Relaxed structures: Ta8BP3

In Ta8BP3, every B atom was replaced by C, Al or Ga. Each began in the structure of Ta8BP3, and the atoms and the lattice relaxed within its symmetry.

Ta8BP3 (P422), relaxed in GAM (VASP):
{"group": "P422", "cell": {"a": 5.892, "c": 4.933}, "sites": [["B", "1d", 0.5, 0.5, 0.5], ["P", "1a", 0, 0, 0], ["P", "1b", 0, 0, 0.5], ["P", "1c", 0.5, 0.5, 0], ["Ta", "8p", 0.1698, 0.3344, 0.7476]]}

Ta8CP3 (P422), relaxed in PBEsol (VASP):
{"group": "P422", "cell": {"a": 5.804, "c": 5.245}, "sites": [["C", "1d", 0.5, 0.5, 0.5], ["P", "1a", 0, 0, 0], ["P", "1b", 0, 0, 0.5], ["P", "1c", 0.5, 0.5, 0], ["Ta", "8p", 0.1764, 0.3383, 0.742]]}

Ta8CP3 (P422), relaxed in GAM (VASP):
{"group": "P422", "cell": {"a": 5.85, "c": 4.982}, "sites": [["C", "1d", 0.5, 0.5, 0.5], ["P", "1a", 0, 0, 0], ["P", "1b", 0, 0, 0.5], ["P", "1c", 0.5, 0.5, 0], ["Ta", "8p", 0.1709, 0.3342, 0.7474]]}

Ta8AlP3 (P422), relaxed in PBEsol (VASP):
{"group": "P422", "cell": {"a": 6.052, "c": 5.103}, "sites": [["Al", "1d", 0.5, 0.5, 0.5], ["P", "1a", 0, 0, 0], ["P", "1b", 0, 0, 0.5], ["P", "1c", 0.5, 0.5, 0], ["Ta", "8p", 0.1584, 0.3304, 0.753]]}

Ta8AlP3 (P422), relaxed in GAM (VASP):
{"group": "P422", "cell": {"a": 6.046, "c": 4.966}, "sites": [["Al", "1d", 0.5, 0.5, 0.5], ["P", "1a", 0, 0, 0], ["P", "1b", 0, 0, 0.5], ["P", "1c", 0.5, 0.5, 0], ["Ta", "8p", 0.1566, 0.3269, 0.754]]}

Ta8GaP3 (P422), relaxed in PBEsol (VASP):
{"group": "P422", "cell": {"a": 6.024, "c": 5.141}, "sites": [["Ga", "1d", 0.5, 0.5, 0.5], ["P", "1a", 0, 0, 0], ["P", "1b", 0, 0, 0.5], ["P", "1c", 0.5, 0.5, 0], ["Ta", "8p", 0.1591, 0.33, 0.7534]]}

Ta8GaP3 (P422), relaxed in GAM (VASP):
{"group": "P422", "cell": {"a": 6.037, "c": 4.986}, "sites": [["Ga", "1d", 0.5, 0.5, 0.5], ["P", "1a", 0, 0, 0], ["P", "1b", 0, 0, 0.5], ["P", "1c", 0.5, 0.5, 0], ["Ta", "8p", 0.1563, 0.3264, 0.7544]]}
